Relaxed structures: BaIn2O4

In BaIn2O4, a fraction x of the In atoms was replaced by Ga. Every composition used one cell of 14 atoms with 4 of these sites, and the atoms and the lattice relaxed.

BaIn2O4 (Fd-3m), relaxed in PBEsol (VASP):
{"group": "Fd-3m", "origin": 2, "cell": {"a": 9.638}, "sites": [["Ba", "8a", 0.125, 0.125, 0.125], ["In", "16d", 0, 0, 0.5], ["O", "32e", 0.021, 0.021, 0.729]]}

BaIn2O4 (Fd-3m), relaxed in MS-B86bl (VASP):
{"group": "Fd-3m", "origin": 2, "cell": {"a": 9.731}, "sites": [["Ba", "8a", 0.125, 0.125, 0.125], ["In", "16d", 0, 0, 0.5], ["O", "32e", 0.0211, 0.0211, 0.7289]]}

Ba2In3GaO8 (R-3m), relaxed in PBEsol (VASP):
{"group": "R-3m", "cell": {"a": 6.818, "c": 15.905}, "sites": [["Ba", "6c", 0, 0, 0.3801], ["Ga", "3a", 0, 0, 0], ["In", "9d", 0, 0.5, 0.5], ["O", "6c", 0, 0, 0.2304], ["O", "18h", 0.0671, 0.5335, 0.7509]]}

BaInGaO4 (Imma), relaxed in PBEsol (VASP):
{"group": "Imma", "cell": {"a": 6.363, "b": 6.805, "c": 9.419}, "sites": [["Ba", "4e", 0, 0.25, 0.3665], ["Ga", "4d", 0.25, 0.25, 0.75], ["In", "4a", 0, 0, 0], ["O", "8h", 0, 0.0565, 0.766], ["O", "8i", 0.2186, 0.25, 0.9667]]}

BaInGaO4 (Imma), relaxed in MS-B86bl (VASP):
{"group": "Imma", "cell": {"a": 6.492, "b": 6.889, "c": 9.403}, "sites": [["Ba", "4e", 0, 0.25, 0.6314], ["Ga", "4c", 0.25, 0.25, 0.25], ["In", "4a", 0, 0, 0], ["O", "8h", 0, 0.0572, 0.2356], ["O", "8i", 0.2159, 0.25, 0.0321]]}

Ba2InGa3O8 (R-3m), relaxed in PBEsol (VASP):
{"group": "R-3m", "cell": {"a": 6.401, "c": 16.524}, "sites": [["Ba", "6c", 0, 0, 0.1287], ["Ga", "9e", 0, 0.5, 0], ["In", "3b", 0, 0, 0.5], ["O", "6c", 0, 0, 0.2751], ["O", "18h", 0.0561, 0.5281, 0.2644]]}

BaGa2O4 (Fd-3m), unstable to distortion according to a learned potential, relaxed in PBEsol (VASP):
{"group": "Fd-3m", "origin": 2, "cell": {"a": 9.091}, "sites": [["Ba", "8a", 0.125, 0.125, 0.125], ["Ga", "16d", 0, 0, 0.5], ["O", "32e", 0.025, 0.025, 0.725]]}

BaGa2O4 (Fd-3m), unstable to distortion according to a learned potential, relaxed in MS-B86bl (VASP):
{"group": "Fd-3m", "origin": 2, "cell": {"a": 9.164}, "sites": [["Ba", "8a", 0.125, 0.125, 0.125], ["Ga", "16d", 0, 0, 0.5], ["O", "32e", 0.0249, 0.0249, 0.7251]]}
